Relaxed structures: Ba2TiSnO6

In Ba2TiSnO6, every Sn atom was replaced by Zr or Pb. Each began in the structure of Ba2TiSnO6, and the atoms and the lattice relaxed within its symmetry.

Ba2TiSnO6 (Amm2), relaxed in HSE06 (VASP):
{"group": "Amm2", "cell": {"a": 8.044, "b": 5.786, "c": 5.816}, "sites": [["Ba", "4c", 0.255, 0, 0.0012], ["O", "4c", 0.2585, 0, 0.4863], ["O", "4d", 0, 0.2494, 0.744], ["O", "4e", 0.5, 0.2402, 0.7303], ["Sn", "2a", 0, 0, 0.4943], ["Ti", "2b", 0.5, 0, 0.5243]]}

Ba2TiZrO6 (Amm2), relaxed in HSE06 (VASP):
{"group": "Amm2", "cell": {"a": 8.084, "b": 5.859, "c": 5.9}, "sites": [["Ba", "4c", 0.2582, 0, 0.0048], ["O", "4c", 0.2615, 0, 0.4823], ["O", "4d", 0, 0.2497, 0.7426], ["O", "4e", 0.5, 0.2375, 0.7294], ["Ti", "2b", 0.5, 0, 0.5286], ["Zr", "2a", 0, 0, 0.4954]]}

Ba2TiZrO6 (Amm2), relaxed in r2SCAN (VASP):
{"group": "Amm2", "cell": {"a": 8.12, "b": 5.872, "c": 5.905}, "sites": [["Ba", "4c", 0.2583, 0, 0.0036], ["O", "4c", 0.2613, 0, 0.483], ["O", "4d", 0, 0.2497, 0.7427], ["O", "4e", 0.5, 0.2392, 0.7309], ["Ti", "2b", 0.5, 0, 0.5263], ["Zr", "2a", 0, 0, 0.4955]]}

Ba2TiPbO6 (Amm2), unstable to distortion according to a learned potential, relaxed in HSE06 (VASP):
{"group": "Amm2", "cell": {"a": 8.126, "b": 5.93, "c": 5.995}, "sites": [["Ba", "4c", 0.2594, 0, 0.0084], ["O", "4c", 0.2668, 0, 0.4765], ["O", "4d", 0, 0.2498, 0.7436], ["O", "4e", 0.5, 0.2347, 0.7282], ["Pb", "2a", 0, 0, 0.4953], ["Ti", "2b", 0.5, 0, 0.5333]]}
